Relaxed structures: In3Ga3Se5Te

In In3Ga3Se5Te, every In atom was replaced by Ag, Au or Tl. Each began in the structure of In3Ga3Se5Te, and the atoms and the lattice relaxed within its symmetry.

In3Ga3Se5Te (Cm), relaxed in PBE+D3(BJ):
{"group": "Cm", "cell": {"a": 20.012, "b": 3.948, "c": 9.394, "beta": 116.17}, "sites": [["Ga", "2a", 0.1605, 0.5, 0.3244], ["Ga", "2a", 0.2578, 0, 0.8537], ["Ga", "2a", 0.4993, 0.5, 0.0029], ["In", "2a", 0.0963, 0.5, 0.5144], ["In", "2a", 0.3327, 0, 0.6841], ["In", "2a", 0.4281, 0.5, 0.18], ["Se", "2a", 0.0819, 0.5, 0.0337], ["Se", "2a", 0.1208, 0, 0.721], ["Se", "2a", 0.2791, 0.5, 0.032], ["Se", "2a", 0.4271, 0.5, 0.7124], ["Se", "2a", 0.448, 0, 0.3837], ["Te", "2a", 0.253, 0, 0.3464]]}

In3Ga3Se5Te (Cm), relaxed in r2SCAN+rVV10:
{"group": "Cm", "cell": {"a": 20.197, "b": 3.932, "c": 9.496, "beta": 117.18}, "sites": [["Ga", "2a", 0.0015, 0, 0.9954], ["Ga", "2a", 0.2417, 0.5, 0.1478], ["Ga", "2a", 0.34, 0, 0.6745], ["In", "2a", 0.0713, 0, 0.8216], ["In", "2a", 0.168, 0.5, 0.3137], ["In", "2a", 0.4029, 0, 0.4877], ["Se", "2a", 0.0502, 0.5, 0.6203], ["Se", "2a", 0.0745, 0, 0.283], ["Se", "2a", 0.2193, 0, 0.972], ["Se", "2a", 0.3776, 0.5, 0.2835], ["Se", "2a", 0.4199, 0, 0.9625], ["Te", "2a", 0.2486, 0.5, 0.6496]]}

Tl3Ga3Se5Te (Cm), relaxed in r2SCAN+rVV10:
{"group": "Cm", "cell": {"a": 20.265, "b": 3.96, "c": 9.546, "beta": 116.56}, "sites": [["Ga", "2a", 0.0005, 0, 0.987], ["Ga", "2a", 0.1648, 0.5, 0.3165], ["Ga", "2a", 0.2476, 0, 0.8675], ["Se", "2a", 0.082, 0.5, 0.0347], ["Se", "2a", 0.1174, 0, 0.7145], ["Se", "2a", 0.2813, 0.5, 0.0358], ["Se", "2a", 0.4235, 0.5, 0.7123], ["Se", "2a", 0.4491, 0, 0.3795], ["Te", "2a", 0.2549, 0, 0.3564], ["Tl", "2a", 0.0994, 0.5, 0.5006], ["Tl", "2a", 0.3267, 0, 0.7078], ["Tl", "2a", 0.4375, 0.5, 0.1759]]}

Au3Ga3Se5Te (Cm), held on the lattice of In3Ga3Se5Te, relaxed in PBE+D3(BJ):
{"group": "Cm", "cell": {"a": 20.006, "b": 3.952, "c": 9.383, "beta": 116.13}, "sites": [["Au", "2a", 0.0393, 0, 0.7886], ["Au", "2a", 0.2326, 0.5, 0.356], ["Au", "2a", 0.324, 0, 0.3336], ["Ga", "2a", 0.0397, 0, 0.0601], ["Ga", "2a", 0.2291, 0.5, 0.0804], ["Ga", "2a", 0.3744, 0, 0.7679], ["Se", "2a", 0.1417, 0, 0.3228], ["Se", "2a", 0.177, 0, 0.9055], ["Se", "2a", 0.3642, 0.5, 0.2097], ["Se", "2a", 0.452, 0, 0.6346], ["Se", "2a", 0.4616, 0, 0.0588], ["Te", "2a", 0.2799, 0.5, 0.6935]]}
